Crystal record: Sc6GaS2 (P-62m)

This crystal was derived from Sc6GaTe2 (P-62m; itself made from Sc6FeTe2 by substitution) by replacing Te by S.

Our DFT code relaxed the cell in PBEsol, with our DFT code's soft PAW datasets, plane waves to 420 eV, Gaussian smearing of 0.1 eV. A copy was also relaxed with the machine-learned potential SevenNet-l3i5, r2SCAN (our DFT code) and PW91 (VASP).

Computing times, on virtual CPUs of a shared Intel Xeon (Granite Rapids) server
Method | k-points | One run
PBEsol (our DFT code) | 5×5×8 | 44 s on 1 CPU
PW91 (VASP) | 5×5×8 | not given
r2SCAN (our DFT code) | 5×5×8 | 31 s on 1 CPU
SevenNet-l3i5 | n/a | under 1 s on 1 CPU
One run is the wall time to compute the 9-atom cell from scratch, at fixed geometry with those k-points, plus any analysis of its bands, orbitals and charges, which differs between methods.

A machine-learned potential finds that this structure, once disturbed, distorts and gains at least 54 meV per atom. The density of states is a broadened average over interpolated bands, and can be 20% or more from the value at the Fermi level itself. The formation energy's elemental references include the S8 molecule.

Method | Formation energy (eV/atom) | Volume per atom (Å³) | Density of states at E_F (states/eV per atom) | Highest phonon at Γ (cm⁻¹)
PBEsol | −0.924 | 18.50 | 1.38 | 283
SevenNet-l3i5 | −0.895 | 19.16 | n/a | 280
r2SCAN | n/a | 19.20 | 1.20 | 283
PW91 | −0.850 | 19.32 | 1.42 | n/a

It has no band gap in PBEsol, and the states at the Fermi level are mainly Sc d.

At 0 K, PBEsol finds it unstable against strain, though PBEsol in the program GPAW finds no imaginary vibration at the zone centre.

The crystal is hexagonal (P-62m). Its primitive cell in POSCAR format:
Sc6GaS2
1.0
3.5686 6.181 0
-7.1372 0 0
0 0 3.7739
Sc Ga S
6 1 2
Direct
0 0.7363 0.5
0.7363 0 0.5
0.2637 0.2637 0.5
0 0.4076 0
0.4076 0 0
0.5924 0.5924 0
0 0 0
0.6667 0.3333 0.5
0.3333 0.6667 0.5